Relaxed structures: Nb2CoIrNi8

In Nb2CoIrNi8, every Ni atom was replaced by Cu, Pd or Pt. Each began in the structure of Nb2CoIrNi8, and the atoms and the lattice relaxed within its symmetry.

Nb2CoIrNi8 (P-4m2), spin-polarized, relaxed in r2SCAN (VASP):
{"group": "P-4m2", "cell": {"a": 4.661, "c": 6.588}, "sites": [["Co", "1c", 0.5, 0.5, 0.5], ["Ir", "1a", 0, 0, 0], ["Nb", "2g", 0, 0.5, 0.2458], ["Ni", "4j", 0, 0.2532, 0.6235], ["Ni", "4k", 0.25, 0.5, 0.872]]}

Nb2CoIrPd8 (P-4m2), spin-polarized, unstable to distortion according to a learned potential, relaxed in PBEsol (VASP):
{"group": "P-4m2", "cell": {"a": 5.048, "c": 7.162}, "sites": [["Co", "1c", 0.5, 0.5, 0.5], ["Ir", "1a", 0, 0, 0], ["Nb", "2g", 0, 0.5, 0.2304], ["Pd", "4j", 0, 0.2515, 0.6231], ["Pd", "4k", 0.2506, 0.5, 0.8725]]}

Nb2CoIrPt8 (P-4m2), spin-polarized, unstable to distortion according to a learned potential, relaxed in PBEsol (VASP):
{"group": "P-4m2", "cell": {"a": 5.117, "c": 7.274}, "sites": [["Co", "1c", 0.5, 0.5, 0.5], ["Ir", "1a", 0, 0, 0], ["Nb", "2g", 0, 0.5, 0.2264], ["Pt", "4j", 0, 0.2514, 0.6229], ["Pt", "4k", 0.2504, 0.5, 0.8722]]}

Nb2CoIrCu8 (P-4m2), held on the lattice of Nb2CoIrNi8, relaxed in r2SCAN (VASP):
{"group": "P-4m2", "cell": {"a": 4.661, "c": 6.588}, "sites": [["Co", "1c", 0.5, 0.5, 0.5], ["Cu", "4j", 0, 0.2532, 0.6228], ["Cu", "4k", 0.2512, 0.5, 0.8717], ["Ir", "1a", 0, 0, 0], ["Nb", "2g", 0, 0.5, 0.2505]]}

Nb2CoIrCu8 (P-4m2), held on the lattice of Nb2CoIrNi8, relaxed in PBEsol (VASP):
{"group": "P-4m2", "cell": {"a": 4.63, "c": 6.549}, "sites": [["Co", "1c", 0.5, 0.5, 0.5], ["Cu", "4j", 0, 0.253, 0.623], ["Cu", "4k", 0.2511, 0.5, 0.872], ["Ir", "1a", 0, 0, 0], ["Nb", "2g", 0, 0.5, 0.2507]]}
